KBa2BiO5 (Immm)

The starting structure is a calculated one from the Alexandria database (agm005178029).

Method
HSE06: hybrid DFT (our DFT code), gave the structure
r2SCAN: meta-GGA DFT (our DFT code), relaxed for itself
HISS+SOC: hybrid DFT (our DFT code), at the HSE06 geometry

Computing times, on virtual CPUs of a shared AMD EPYC server
Method | k-points | One run
HSE06 (our DFT code) | 7×7×7 | 58 s on 6 CPUs
HSE06 (VASP) | 4×4×4 | not given
r2SCAN (our DFT code) | 7×7×7 | 93 s on 1 CPU
r2SCAN+rVV10 (our DFT code) | 7×7×7 | 64 s on 1 CPU
HISS+SOC (our DFT code) | 4×4×4 | 3.1 min on 4 CPUs
One run is the wall time to compute the 9-atom cell from scratch, at fixed geometry with those k-points, plus any analysis of its bands, orbitals and charges, which differs between methods. Semilocal runs correct the energies, forces and stresses of HSE06 (VASP) and HISS+SOC (our DFT code) for a coarse k-mesh, and a single run's time leaves them out.

HISS is a doubly range-separated hybrid on PBE, with exact exchange only at middle range.

Structure
The crystal is orthorhombic (Immm). Its primitive cell in fractional coordinates:
a, b, c = 4.271, 6.482, 7.205 Å; α, β, γ = 63.26°, 107.24°, 90°
O 0 0.5 0
O 0.3727 0.8454 0.7454
O 0.6273 0.1546 0.2546
O 0.3727 0.4091 0.7454
O 0.6273 0.5909 0.2546
K 0 0 0
Ba 0.7763 0.7237 0.5526
Ba 0.2237 0.2763 0.4474
Bi 0.5 0.5 0

Ba has 7 O at 2.57 to 2.82 Å; Bi has 6 O at 2.09 to 2.14 Å.

Properties
Method | Band gap (eV) | Formation energy (eV/atom) | Volume per atom (Å³) | Harmonic-mean electron mass (m_e)
HSE06 | 3.07 | −1.853 | 18.67 | n/a
r2SCAN | 2.02 | −2.047 | 18.82 | 0.762
HISS+SOC | 3.77 | n/a | n/a | 0.697

In HSE06 the gap is nearly direct; the valence edge is mainly O p; the conduction edge is mainly O p and Bi s.

Stability
At 0 K, PBEsol in our DFT code finds it unstable, with imaginary vibration at the zone centre (down to 31i cm⁻¹).